Relaxed structures: TiPtGe2

Films of TiPtGe2 with (010) faces were cut to different thicknesses. Each has the bulk's composition, and bare surfaces. Indices refer to the conventional cell of the ordered crystal (Pmc21). The in-plane lattice was held at the bulk's, and all atoms relaxed.

The (010) surface of TiPtGe2 (Pmc21), 6.5 Å film, relaxed in PBE (VASP):
8
Lattice="6.0924 0 0 0 3.4536 0 0 0 18.5436" pbc="T T F"
Pt 3.206 0 6.879
Ge 5.076 1.727 7.134
Ge 0.947 0 7.851
Ti 2.955 1.727 8.857
Ti 6.002 1.727 9.687
Ge 3.993 0 10.693
Ge 2.03 1.727 11.41
Pt 0.16 0 11.665

The (010) surface of TiPtGe2 (Pmc21), 12.9 Å film, relaxed in PBE (VASP):
16
Lattice="6.0924 0 0 0 3.4536 0 0 0 25.0011" pbc="T T F"
Pt 3.215 0 6.867
Ge 5.075 1.727 7.105
Ge 0.973 0 7.913
Ti 2.95 1.727 8.827
Ti 6.046 1.727 9.652
Ge 4.124 0 10.509
Ge 1.942 1.727 11.381
Pt 0.045 0 12.038
Pt 3.092 0 12.963
Ge 4.988 1.727 13.62
Ge 1.077 0 14.492
Ti 3 1.727 15.349
Ti 5.996 1.727 16.174
Ge 4.02 0 17.088
Ge 2.028 1.727 17.896
Pt 0.169 0 18.134

The (010) surface of TiPtGe2 (Pmc21), 19.4 Å film, relaxed in PBE (VASP):
24
Lattice="6.0924 0 0 0 3.4536 0 0 0 31.4587" pbc="T T F"
Pt 3.218 0 6.862
Ge 5.079 1.727 7.096
Ge 0.976 0 7.905
Ti 2.953 1.727 8.819
Ti 6.052 1.727 9.644
Ge 4.13 0 10.503
Ge 1.942 1.727 11.371
Pt 0.052 0 12.035
Pt 3.088 0 12.953
Ge 4.981 1.727 13.611
Ge 1.091 0 14.508
Ti 2.993 1.727 15.323
Ti 6.039 1.727 16.136
Ge 4.137 0 16.951
Ge 1.935 1.727 17.848
Pt 0.042 0 18.505
Pt 3.098 0 19.424
Ge 4.989 1.727 20.088
Ge 1.084 0 20.956
Ti 3.006 1.727 21.814
Ti 5.999 1.727 22.639
Ge 4.022 0 23.554
Ge 2.032 1.727 24.363
Pt 0.172 0 24.597
